Tetragonal LaRh2SiAs from first principles

LaRh2SiAs was derived from LaRu2SiAs (I4mm) by replacing Ru by Rh.

We optimised the atoms and lattice with plane-wave r2SCAN in our DFT code, keeping the symmetry. For comparison we relaxed it with PBEsol (our DFT code).

Computing times, on virtual CPUs of a shared AMD EPYC server
Method | k-points | One run
r2SCAN (our DFT code) | 9×9×9 | 55 s on 1 CPU
PBEsol (our DFT code) | 9×9×9 | 37 s on 1 CPU
r2SCAN+SOC (our DFT code) | 9×9×9 | 97 s on 1 CPU
HSE06 (our DFT code) | 7×7×7 | 68 s on 4 CPUs
PBEsol+DMFT (w2dynamics) | 12×12×12 | not given
One run is the wall time to compute the 5-atom cell from scratch, at fixed geometry with those k-points, plus any analysis of its bands, orbitals and charges, which differs between methods. DMFT's k-points and times are for primitive cells, which can have fewer atoms, and one run covers its bands and all the iterations of its loop.

The plasma energy is the unscreened one, from the bands' slopes on the Fermi surface, which was sampled on a fine grid of its own, and not on the k-mesh. It is not the plasmon's energy, which is shifted by transitions between bands. Among metals that have been measured, Drude fits to optical data mostly come within 10% of such values for simple and noble metals. They are up to about 40% lower for transition metals and their compounds, and lower still for strongly correlated ones. The mean over directions is a root mean square. The resistivity is only the part that phonons cause in a perfect, ordered crystal, by the Boltzmann equation with harmonic phonons and no thermal expansion. In tests, half of 74 compounds measured 1.1 to 2 times r2SCAN's value, or 1.2 to 2.1 times PBEsol's, in part from their defects. A quarter measured more, carbides often several times as much, and a few about a third less than was computed. The mean over directions is the inverse of the mean conductivity, and is near a polycrystal's value.

Formation energy (eV/atom): r2SCAN gives −1.101, PBEsol gives −1.053
Volume per atom (Å³): r2SCAN gives 17.96, PBEsol gives 17.47
Resistivity from phonons at 300 K (mean over directions), in μΩ cm: r2SCAN gives 48.4, PBEsol gives 35.6
Drude plasma energy (mean over directions), in eV: r2SCAN gives 3.37, PBEsol gives 3.59

It has no band gap in r2SCAN. It has none in HSE06 either. Local-orbital BLYP in the program SIESTA disagrees on the volume per atom, giving 19.56 Å³. Dynamical mean-field theory (PBEsol+DMFT in w2dynamics; U = 4.5 eV and J = 0.67 eV on Rh d; a static U of 2 eV on As p; no 4f states) describes the paramagnet at 600 K. Such results depend on U and J, and some true Mott insulators stay metals. The paramagnet is a Fermi liquid. It has a mass enhancement of 1.1 and no large unscreened d moment.

At 0 K, r2SCAN finds no imaginary vibration in a supercell of 135 atoms.

The crystal is tetragonal (I4mm). Its primitive cell in extended XYZ format, in Å:
5
Lattice="0 -4.1531 0 -4.1531 0 0 2.0765 -2.0765 -5.2066" pbc="T T T"
Si 0 -4.153 -3.82
As -2.077 -2.077 -1.192
Rh -2.077 -4.153 -2.673
Rh 0 -2.077 -2.673
La -2.077 -2.077 -5.204